Magnetic moments of NdNiGa4 (Cmcm)

The starting structure is Materials Project mp-1102540.

Method
VASP relaxed the atoms and the lattice in PBE, with PBE PAW potentials (Ni_pv, Ga_d, Nd_3), a 520 eV cutoff, Gaussian smearing of 0.1 eV and 6×4×6 k-points along the computed cell's own vectors. The spins are collinear and spin–orbit coupling is left out, so no moment has an orbital part. An atom's moment is the part within a sphere round it, so the atoms' moments needn't add up to the cell's.

Computing times, on virtual CPUs of a shared Intel Xeon server
Method | k-points | Work | Runs | Total CPU time
PBE (VASP) | 6×4×6 | 1 cell of 12 atoms, relaxed | 6 | 6.8 h
A total includes any relaxation, mostly from another method's geometry, and further runs for band edges, spin states, other properties or references, whose cells and meshes can differ.

The 4f electrons of Nd are frozen in the core, as in Nd³⁺, so no computed moment includes theirs. By Hund's rules the free ion has 3.27 μB, from spin and orbit together, and a crystal's field can lower that. The PBE formation energy is against the pure elements, each relaxed by the same method, and has no fitted corrections. In a test on known compounds, such values lay typically 0.05 eV per atom from measured enthalpies, and over 0.18 in one case of ten. It doesn't show whether the crystal is stable against other compounds.

Results
Net spin moment of the 12-atom cell, without the 4f electrons of Nd: PBE gives 0.00 μB
Formation energy: PBE gives −0.546 eV/atom
Volume: PBE gives 18.05 Å³ per atom

In PBE the state given has no atom with a moment of 0.1 μB or more, and no gap or one of under 0.1 eV. Its spins started with sizes of 1.5 μB on Ni. The crystal was first relaxed from a start with parallel spins, and two other patterns of signs were then tried at that geometry. Both ended with much the same moments as the first. An order that wasn't tried may lie lower. The relaxation kept the symmetry of the atoms and their starting spins. Any distortions of under 0.02 Å were then averaged out.

Structure
The crystal is orthorhombic (Cmcm). Its 12-atom cell in fractional coordinates:
a, b, c = 4.171, 6.614, 8.122 Å; α, β, γ = 90°, 75.12°, 90°
Ni 0.276 0.75 0.448
Ni 0.724 0.25 0.552
Ga 0 0 0
Ga 0 0.5 0
Ga 0.4254 0.75 0.1492
Ga 0.5746 0.25 0.8508
Ga 0.8116 0.947 0.3769
Ga 0.1884 0.053 0.6231
Ga 0.8116 0.553 0.3769
Ga 0.1884 0.447 0.6231
Nd 0.6152 0.75 0.7696
Nd 0.3848 0.25 0.2304

Spin moments in μB, without the 4f electrons of Nd, in the same order of atoms:
PBE: 0.00 0.00 0.00 0.00 0.00 0.00 0.00 0.00 0.00 0.00 0.00 0.00